In2GaAl2As5 (Imm2)

In2GaAl2As5 was derived from In2GaAl2Sb5 (Imm2; itself made from GaAl4Sb5 by substitution) by replacing Sb by As.

Method
Structure relaxed by PBEsol in the program VASP. Also run on that structure: the hybrid HSE06@PBE (GPAW) and mBJ (VASP). Relaxed separately: the machine-learned potential PET-OMat-S.

Computing times, on virtual CPUs of a shared server
Method | k-points | One run
PBEsol (VASP) | 6×6×6 | not given
mBJ (VASP) | 6×6×6 | not given
HSE06@PBE (GPAW) | 3×3×3 | 8.7 min on 2 CPUs
PET-OMat-S | n/a | under 1 s on 1 CPU
One run is the wall time to compute the 10-atom cell from scratch, at fixed geometry with those k-points, plus any analysis of its bands, orbitals and charges, which differs between methods.

Structure
The crystal is orthorhombic (Imm2). Its primitive cell in extended XYZ format, in Å:
10
Lattice="-4.1252 0 0 0 0 -5.8449 2.0626 -10.2971 -2.9224" pbc="T T T"
Al -2.063 -6.164 -2.923
Al 0 -4.133 -5.845
Ga 0 0 -5.838
In 0 -8.18 -5.848
In -2.063 -2.117 -2.925
As -2.063 0 -4.475
As -2.063 -8.236 -4.248
As 0 -6.046 -7.397
As -2.063 -4.252 -4.474
As 0 -2.061 -1.325

Al has 4 As at 2.46 to 2.48 Å; In has 4 As at 2.61 to 2.64 Å; Ga has 4 As at 2.45 to 2.47 Å.

Properties
Band gap (eV): PBEsol gives 0.51, HSE06@PBE gives 1.29, mBJ gives 1.43
Formation energy (eV/atom): PBEsol gives −0.305, PET-OMat-S gives −0.341
Volume per atom (Å³): PBEsol gives 24.83, PET-OMat-S gives 25.83
Bulk modulus (GPa): PET-OMat-S gives 57
Harmonic-mean electron mass (m_e): PBEsol gives 0.043
Harmonic-mean hole mass (m_e): PBEsol gives 0.10

In PBEsol the gap is direct; the valence edge is mainly As p.

Stability
At 0 K, PET-OMat-S finds no imaginary vibration in a supercell of 80 atoms.